Crystal record: Cu6Ag2Ge (Imm2)

This crystal was built from Cu8Ge (I4/mmm) by replacing 25% of the Cu by Ag in an ordered pattern.

Structure relaxed by r2SCAN in a DFT program. Relaxed separately: the hybrid HSE06 and PBEsol.

Computing times, on virtual CPUs of a shared AMD EPYC server
Method | k-points | One run
r2SCAN | 9×9×9 | 3.2 min on 1 CPU
PBEsol | 9×9×9 | 2.1 min on 1 CPU
HSE06 | 9×9×9 | 67 s on 16 CPUs
One run is the wall time to compute the 9-atom cell from scratch, at fixed geometry with those k-points, plus any analysis of its bands, orbitals and charges, which differs between methods.

HSE06 tends to make a metal's bands too wide and its moments too large, so a GGA is often nearer to measurement. The density of states is a broadened average over interpolated bands, and can be 20% or more from the value at the Fermi level itself.

Property | Method and value
Formation energy (eV/atom) | r2SCAN gives 0.103, HSE06 gives 0.062, PBEsol gives 0.064
Volume per atom (Å³) | r2SCAN gives 13.30, HSE06 gives 13.76, PBEsol gives 13.05
Bulk modulus (GPa) | PBEsol gives 142
Density of states within 0.4 eV of E_F (states/eV per atom) | r2SCAN gives 0.28, HSE06 gives 0.22, PBEsol gives 0.30
Shear modulus (GPa) | PBEsol gives 35
Debye temperature from elasticity (K) | PBEsol gives 274

It has no band gap in r2SCAN, and the states at the Fermi level are mainly Cu s, Cu d and Ge p. It has none in HSE06 either.

At 0 K, r2SCAN finds no imaginary vibration at the zone centre. In r2SCAN it is unstable against its elements.

The crystal is orthorhombic (Imm2). Its primitive cell in fractional coordinates:
a, b, c = 5.963, 5.963, 5.963 Å; α, β, γ = 95.25°, 95.99°, 143.52°
Ag 0.3277 0.3293 0.6569
Ag 0.6723 0.3293 0.0016
Cu 0.6619 0.6673 0.3292
Cu 0.3381 0.6673 0.0053
Cu 0 0.3381 0.3381
Cu 0 0.6476 0.6476
Cu 0.3419 0.9988 0.3407
Cu 0.6581 0.9988 0.6569
Ge 0 0.0238 0.0238